Relaxed structures: Hf2Zr2TiS10

One point defect at a time was put into Hf2Zr2TiS10: S vacancy (site 10 of 10); Ti-on-Zr antisite (site 2 of 2); Hf-on-Zr antisite (site 2 of 2). The perfect cell has 30 atoms. Its lattice was held, and the atoms relaxed.

Hf2Zr2TiS10 (Cm), relaxed in r2SCAN+D3(BJ) (VASP):
{"group": "Cm", "cell": {"a": 13.216, "b": 3.603, "c": 13.755, "beta": 93.12}, "sites": [["Hf", "2a", 0.2008, 0, 0.5947], ["Hf", "2a", 0.499, 0.5, 0.0011], ["S", "2a", 0.0329, 0, 0.1845], ["S", "2a", 0.0688, 0.5, 0.6129], ["S", "2a", 0.1315, 0.5, 0.9843], ["S", "2a", 0.1738, 0, 0.413], ["S", "2a", 0.235, 0, 0.7784], ["S", "2a", 0.2655, 0.5, 0.2253], ["S", "2a", 0.3325, 0.5, 0.5761], ["S", "2a", 0.367, 0, 0.0187], ["S", "2a", 0.4254, 0, 0.3889], ["S", "2a", 0.467, 0.5, 0.8178], ["Ti", "2a", 0.2997, 0.5, 0.4006], ["Zr", "2a", 0.1012, 0.5, 0.7987], ["Zr", "2a", 0.3991, 0, 0.2051]]}

Hf2Zr2TiS10 (Cm), relaxed in rev-vdW-DF2 (VASP):
{"group": "Cm", "cell": {"a": 13.147, "b": 3.592, "c": 13.702, "beta": 93.25}, "sites": [["Hf", "2a", 0.2012, 0, 0.5947], ["Hf", "2a", 0.4989, 0.5, 0.0011], ["S", "2a", 0.0348, 0, 0.1856], ["S", "2a", 0.0669, 0.5, 0.6121], ["S", "2a", 0.1336, 0.5, 0.9851], ["S", "2a", 0.1723, 0, 0.4118], ["S", "2a", 0.2369, 0, 0.7796], ["S", "2a", 0.2637, 0.5, 0.2242], ["S", "2a", 0.3348, 0.5, 0.5769], ["S", "2a", 0.3649, 0, 0.018], ["S", "2a", 0.4272, 0, 0.3897], ["S", "2a", 0.4651, 0.5, 0.8167], ["Ti", "2a", 0.2997, 0.5, 0.4003], ["Zr", "2a", 0.1013, 0.5, 0.7987], ["Zr", "2a", 0.3991, 0, 0.2053]]}

A neutral S vacancy (site 10 of 10) in Hf2Zr2TiS10 (Cm), 30-atom cell, spin-polarized, relaxed in r2SCAN+D3(BJ) (VASP):
29
Lattice="-6.6074 1.8014 0.0761 0 7.2058 0 0.591 -3.6029 -13.7419" pbc="T T T"
S -1.424 -1.812 -13.492
S -1.21 1.801 -13.517
S -5.672 1.82 -11.295
S -5.668 5.381 -11.288
Zr -0.858 1.806 -10.853
Zr -0.824 -1.811 -10.749
S -2.594 -0.025 -10.668
S -2.59 3.622 -10.668
S -0.483 -1.795 -8.355
S -0.498 1.794 -8.401
Hf -2.309 0.012 -8.083
Hf -2.319 3.592 -8.03
S -4.026 1.806 -7.935
S -4.015 5.4 -7.924
S -1.985 -0.002 -5.651
S -1.945 3.604 -5.61
Ti -3.657 1.843 -5.484
Ti -3.656 5.369 -5.486
S -5.396 7.203 -5.448
S -5.385 3.603 -5.243
Zr -5.061 7.211 -3.129
S -3.343 1.798 -2.983
S -3.349 5.415 -2.985
Zr -5.074 3.61 -2.769
S -0.22 -0.097 -2.461
S -0.214 3.709 -2.453
S -5.039 3.603 -0.139
Hf -0.295 0.143 -0.017
Hf -0.308 3.453 -0.012

A neutral S vacancy (site 10 of 10) in Hf2Zr2TiS10 (Cm), 30-atom cell, spin-polarized, relaxed in rev-vdW-DF2 (VASP) (doubtful):
29
Lattice="-6.5729 1.796 0.0831 0 7.1839 0 0.6031 -3.592 -13.6889" pbc="T T T"
Hf 0.338 -3.458 -13.678
Hf 0.317 -0.145 -13.682
S -1.228 1.797 -13.466
S -1.411 -1.812 -13.436
S -5.608 1.818 -11.206
S -5.606 5.36 -11.201
Zr -0.849 1.786 -10.839
Zr -0.824 -1.801 -10.733
S -2.621 -0.026 -10.614
S -2.626 3.605 -10.617
S -0.452 1.795 -8.355
S -0.432 -1.795 -8.312
Hf -2.257 3.575 -8.07
Hf -2.263 0.008 -8.048
S -4.027 1.799 -7.875
S -4.018 5.379 -7.853
S -1.941 0.002 -5.599
S -1.91 3.601 -5.581
Ti -3.615 1.857 -5.473
Ti -3.596 5.33 -5.476
S -5.359 7.185 -5.408
S -5.354 3.593 -5.257
Zr -5.07 7.194 -3.077
S -3.307 1.787 -2.984
S -3.313 5.417 -2.984
Zr -5.067 3.6 -2.768
S -0.26 -0.078 -2.471
S -0.259 3.683 -2.47
S -4.971 3.6 -0.141

A neutral Ti-on-Zr antisite (site 2 of 2) in Hf2Zr2TiS10 (Cm), 30-atom cell, relaxed in r2SCAN+D3(BJ) (VASP):
30
Lattice="-6.6074 1.8014 0.0761 0 7.2058 0 0.591 -3.6029 -13.7419" pbc="T T T"
S -1.137 -1.803 -13.533
S -1.147 1.803 -13.518
S -5.681 1.804 -11.193
S -5.68 5.402 -11.193
Zr -0.859 -1.801 -10.973
Zr -0.857 1.802 -10.966
S -2.638 -0.001 -10.663
S -2.64 3.604 -10.656
S -0.555 -1.803 -8.413
S -0.558 1.803 -8.409
Hf -2.315 -0.001 -8.134
Hf -2.311 3.604 -8.127
S -4.062 1.797 -7.839
S -4.063 5.408 -7.839
S -2.063 0 -5.634
S -2.07 3.603 -5.619
Ti -3.733 1.787 -5.418
Ti -3.732 5.415 -5.417
S -5.394 3.603 -5.268
S -5.41 7.206 -5.168
S -3.433 1.725 -3.021
S -3.436 5.481 -3.023
Zr -5.152 3.603 -2.761
Ti -5.162 7.207 -2.766
S -0.266 -0.07 -2.569
S -0.27 3.672 -2.569
S -4.827 7.205 -0.312
S -4.833 3.604 -0.216
Hf -6.578 1.79 0.026
Hf -6.58 5.417 0.023

A neutral Ti-on-Zr antisite (site 2 of 2) in Hf2Zr2TiS10 (Cm), 30-atom cell, relaxed in rev-vdW-DF2 (VASP):
30
Lattice="-6.5729 1.796 0.0831 0 7.1839 0 0.6031 -3.592 -13.6889" pbc="T T T"
S -1.14 -1.798 -13.487
S -1.151 1.797 -13.475
S -5.615 1.798 -11.125
S -5.614 5.386 -11.126
Zr -0.842 -1.796 -10.93
Zr -0.839 1.796 -10.923
S -2.635 -0.001 -10.635
S -2.638 3.592 -10.628
S -0.519 -1.798 -8.369
S -0.521 1.797 -8.366
Hf -2.299 -0.001 -8.101
Hf -2.295 3.593 -8.096
S -4.061 1.792 -7.813
S -4.063 5.392 -7.816
S -2.026 -0.003 -5.595
S -2.034 3.593 -5.58
Ti -3.698 1.79 -5.388
Ti -3.715 5.405 -5.388
S -5.382 3.589 -5.255
S -5.399 7.184 -5.154
S -3.389 1.719 -2.991
S -3.392 5.465 -2.994
Ti -5.132 7.183 -2.759
Zr -5.121 3.59 -2.747
S -0.284 -0.069 -2.573
S -0.287 3.66 -2.573
S -4.773 7.182 -0.296
S -4.777 3.593 -0.2
Hf -6.539 1.783 0.034
Hf -6.541 5.401 0.032

A neutral Hf-on-Zr antisite (site 2 of 2) in Hf2Zr2TiS10 (Cm), 30-atom cell, relaxed in r2SCAN+D3(BJ) (VASP):
30
Lattice="-6.6074 1.8014 0.0761 0 7.2058 0 0.591 -3.6029 -13.7419" pbc="T T T"
S -1.153 -1.801 -13.512
S -1.155 1.802 -13.508
S -5.687 1.802 -11.173
S -5.687 5.404 -11.173
Zr -0.866 -1.801 -10.962
Zr -0.865 1.802 -10.962
S -2.645 0 -10.662
S -2.646 3.603 -10.66
S -0.549 -1.802 -8.413
S -0.55 1.802 -8.411
Hf -2.305 0 -8.14
Hf -2.304 3.603 -8.138
S -4.057 1.8 -7.861
S -4.057 5.405 -7.861
S -2.056 -0.001 -5.647
S -2.059 3.603 -5.643
Ti -3.726 1.797 -5.453
Ti -3.728 5.407 -5.453
S -5.393 3.602 -5.276
S -5.399 7.206 -5.253
S -3.387 1.783 -3.046
S -3.388 5.422 -3.047
Zr -5.15 3.603 -2.759
Hf -5.152 7.206 -2.754
S -0.311 -0.017 -2.54
S -0.312 3.62 -2.54
S -4.839 3.603 -0.203
S -4.834 7.206 -0.226
Hf -6.592 1.801 0.053
Hf -6.592 5.406 0.053

A neutral Hf-on-Zr antisite (site 2 of 2) in Hf2Zr2TiS10 (Cm), 30-atom cell, relaxed in rev-vdW-DF2 (VASP):
30
Lattice="-6.5729 1.796 0.0831 0 7.1839 0 0.6031 -3.592 -13.6889" pbc="T T T"
S -1.158 -1.796 -13.468
S -1.16 1.796 -13.464
S -5.621 1.796 -11.106
S -5.621 5.387 -11.107
Zr -0.849 -1.796 -10.917
Zr -0.848 1.796 -10.919
S -2.643 -0.001 -10.634
S -2.643 3.592 -10.632
S -0.512 -1.796 -8.369
S -0.512 1.796 -8.367
Hf -2.287 0 -8.106
Hf -2.287 3.591 -8.105
S -4.055 1.795 -7.838
S -4.055 5.389 -7.837
S -2.018 -0.001 -5.608
S -2.021 3.591 -5.605
Ti -3.703 1.796 -5.426
Ti -3.699 5.394 -5.427
S -5.381 3.591 -5.262
S -5.386 7.183 -5.242
S -3.34 1.78 -3.018
S -3.341 5.404 -3.018
Zr -5.118 3.592 -2.745
Hf -5.121 7.184 -2.74
S -0.332 -0.014 -2.543
S -0.332 3.606 -2.544
S -4.785 3.592 -0.187
S -4.782 7.184 -0.207
Hf -6.556 1.796 0.062
Hf -6.556 5.388 0.062
